Relaxed structures: ZrSe2

Sheets with different numbers of (001) layers were taken from layered ZrSe2, stacked as in the bulk. Each sheet stands free in vacuum, and its atoms and in-plane lattice relaxed.

ZrSe2 (R-3m), relaxed in rVV10 (our DFT code):
{"group": "R-3m", "cell": {"a": 3.826, "c": 19.002}, "sites": [["Se", "6c", 0, 0, 0.2494], ["Zr", "3a", 0, 0, 0]]}

ZrSe2 (R-3m), relaxed in r2SCAN+D3(BJ)-ATM (our DFT code):
{"group": "R-3m", "cell": {"a": 3.794, "c": 19.117}, "sites": [["Se", "6c", 0, 0, 0.2515], ["Zr", "3a", 0, 0, 0]]}

A sheet of ZrSe2 (R-3m), 1 layer, relaxed in HSE06+D3 (VASP):
3
Lattice="3.7821 -0.005 0 -1.8867 3.2779 0 0 0 16.1874" pbc="T T F"
Se 1.892 1.089 6.528
Zr 0 0 8.094
Se 0.003 2.184 9.659

A sheet of ZrSe2 (R-3m), 1 layer, relaxed in rVV10 (our DFT code):
3
Lattice="3.8268 -0.0051 0 -1.909 3.3166 0 0 0 16.1874" pbc="T T F"
Se 1.915 1.102 6.501
Zr 0 0 8.094
Se 0.003 2.209 9.687

A sheet of ZrSe2 (R-3m), 1 layer, relaxed in r2SCAN+D3(BJ) (our DFT code):
3
Lattice="3.796 -0.005 0 -1.8936 3.2899 0 0 0 16.1874" pbc="T T F"
Se 1.899 1.093 6.529
Zr 0 0 8.094
Se 0.003 2.192 9.658

A sheet of ZrSe2 (R-3m), 1 layer, relaxed in r2SCAN+D3(BJ)-ATM (our DFT code):
3
Lattice="3.797 -0.005 0 -1.8941 3.2908 0 0 0 16.1874" pbc="T T F"
Se 1.9 1.094 6.53
Zr 0 0 8.094
Se 0.003 2.192 9.657

A sheet of ZrSe2 (R-3m), 2 layers, relaxed in HSE06+D3 (VASP):
6
Lattice="3.7785 -0.005 0 -1.8849 3.2748 0 0 0 22.518" pbc="T T F"
Se 1.889 1.089 6.456
Zr 3.777 -0.004 8.022
Se 0.002 2.182 9.585
Se 3.774 -0.002 12.933
Zr -0.002 2.184 14.496
Se 1.886 1.091 16.062

A sheet of ZrSe2 (R-3m), 2 layers, relaxed in rVV10 (our DFT code):
6
Lattice="3.8263 -0.0051 0 -1.9087 3.3162 0 0 0 22.518" pbc="T T F"
Se 1.913 1.103 6.491
Zr 3.825 -0.004 8.083
Se 0.002 2.21 9.678
Se 3.822 -0.002 12.84
Zr -0.002 2.212 14.435
Se 1.91 1.105 16.027

A sheet of ZrSe2 (R-3m), 2 layers, relaxed in r2SCAN+D3(BJ) (our DFT code):
6
Lattice="3.7929 -0.005 0 -1.8921 3.2873 0 0 0 22.518" pbc="T T F"
Se 1.897 1.093 6.521
Zr 3.792 -0.004 8.086
Se 0.002 2.191 9.65
Se 3.788 -0.002 12.868
Zr -0.002 2.193 14.432
Se 1.893 1.095 15.997

A sheet of ZrSe2 (R-3m), 2 layers, relaxed in r2SCAN+D3(BJ)-ATM (our DFT code):
6
Lattice="3.7957 -0.005 0 -1.8935 3.2897 0 0 0 22.518" pbc="T T F"
Se 1.898 1.094 6.503
Zr 3.794 -0.004 8.067
Se 0.001 2.192 9.631
Se 3.791 -0.002 12.887
Zr -0.002 2.194 14.45
Se 1.895 1.096 16.015

A sheet of ZrSe2 (R-3m), 3 layers, relaxed in HSE06+D3 (VASP):
9
Lattice="3.7782 -0.0051 0 -1.8848 3.2745 0 0 0 28.8485" pbc="T T F"
Se 1.886 1.091 6.43
Zr 3.773 -0.002 7.995
Se -0.002 2.184 9.558
Se 3.772 -0.002 12.862
Zr -0.003 2.185 14.424
Se 1.885 1.092 15.986
Se -0.004 2.185 19.291
Zr 1.884 1.092 20.853
Se 3.771 -0.001 22.419

A sheet of ZrSe2 (R-3m), 3 layers, relaxed in rVV10 (our DFT code):
9
Lattice="3.8263 -0.005 0 -1.9088 3.3162 0 0 0 28.8485" pbc="T T F"
Se 1.912 1.104 6.488
Zr 3.824 -0.004 8.081
Se 0 2.211 9.676
Se 3.82 -0.002 12.83
Zr -0.003 2.213 14.424
Se 1.909 1.105 16.018
Se -0.006 2.215 19.172
Zr 1.905 1.107 20.767
Se 3.817 0 22.36

A sheet of ZrSe2 (R-3m), 3 layers, relaxed in r2SCAN+D3(BJ) (our DFT code):
9
Lattice="3.7918 -0.005 0 -1.8915 3.2863 0 0 0 28.8485" pbc="T T F"
Se 1.894 1.094 6.517
Zr 3.788 -0.003 8.083
Se -0.001 2.191 9.647
Se 3.786 -0.002 12.861
Zr -0.003 2.193 14.424
Se 1.891 1.095 15.988
Se -0.005 2.194 19.201
Zr 1.889 1.097 20.766
Se 3.784 0 22.331

A sheet of ZrSe2 (R-3m), 3 layers, relaxed in r2SCAN+D3(BJ)-ATM (our DFT code):
9
Lattice="3.7954 -0.005 0 -1.8934 3.2895 0 0 0 28.8485" pbc="T T F"
Se 1.895 1.096 6.476
Zr 3.791 -0.002 8.041
Se -0.002 2.194 9.605
Se 3.79 -0.002 12.861
Zr -0.003 2.195 14.424
Se 1.893 1.097 15.988
Se -0.004 2.195 19.244
Zr 1.892 1.097 20.808
Se 3.788 -0.001 22.372

A sheet of ZrSe2 (R-3m), 4 layers, relaxed in HSE06+D3 (VASP):
12
Lattice="3.7779 -0.005 0 -1.8846 3.2743 0 0 0 35.1791" pbc="T T F"
Se 1.885 1.091 6.247
Zr 3.772 -0.002 7.814
Se -0.003 2.185 9.378
Se 3.77 -0.001 12.773
Zr -0.005 2.186 14.337
Se 1.883 1.093 15.901
Se -0.007 2.187 19.278
Zr 1.88 1.094 20.842
Se 3.768 0.001 22.406
Se 1.879 1.095 25.801
Zr 3.766 0.002 27.365
Se -0.009 2.188 28.932

A sheet of ZrSe2 (R-3m), 4 layers, relaxed in rVV10 (our DFT code):
12
Lattice="3.8263 -0.005 0 -1.9087 3.3162 0 0 0 35.1791" pbc="T T F"
Se 1.912 1.104 6.487
Zr 3.823 -0.003 8.08
Se 0 2.211 9.675
Se 3.82 -0.001 12.828
Zr -0.004 2.213 14.422
Se 1.908 1.106 16.016
Se -0.008 2.216 19.163
Zr 1.903 1.109 20.757
Se 3.815 0.001 22.351
Se 1.9 1.111 25.504
Zr 3.811 0.004 27.099
Se -0.012 2.218 28.692

A sheet of ZrSe2 (R-3m), 4 layers, relaxed in r2SCAN+D3(BJ) (our DFT code):
12
Lattice="3.7912 -0.005 0 -1.8912 3.2858 0 0 0 35.1791" pbc="T T F"
Se 1.893 1.094 6.516
Zr 3.787 -0.003 8.081
Se -0.001 2.191 9.646
Se 3.784 -0.001 12.858
Zr -0.004 2.193 14.422
Se 1.89 1.096 15.985
Se -0.008 2.195 19.194
Zr 1.886 1.098 20.757
Se 3.78 0.001 22.321
Se 1.883 1.1 25.533
Zr 3.777 0.003 27.098
Se -0.011 2.197 28.664

A sheet of ZrSe2 (R-3m), 4 layers, relaxed in r2SCAN+D3(BJ)-ATM (our DFT code):
12
Lattice="3.7953 -0.005 0 -1.8933 3.2893 0 0 0 35.1791" pbc="T T F"
Se 1.894 1.096 6.462
Zr 3.79 -0.002 8.027
Se -0.003 2.194 9.59
Se 3.788 -0.001 12.84
Zr -0.005 2.196 14.403
Se 1.892 1.097 15.967
Se -0.007 2.197 19.212
Zr 1.889 1.099 20.776
Se 3.785 0.001 22.339
Se 1.887 1.1 25.589
Zr 3.783 0.002 27.152
Se -0.009 2.198 28.717
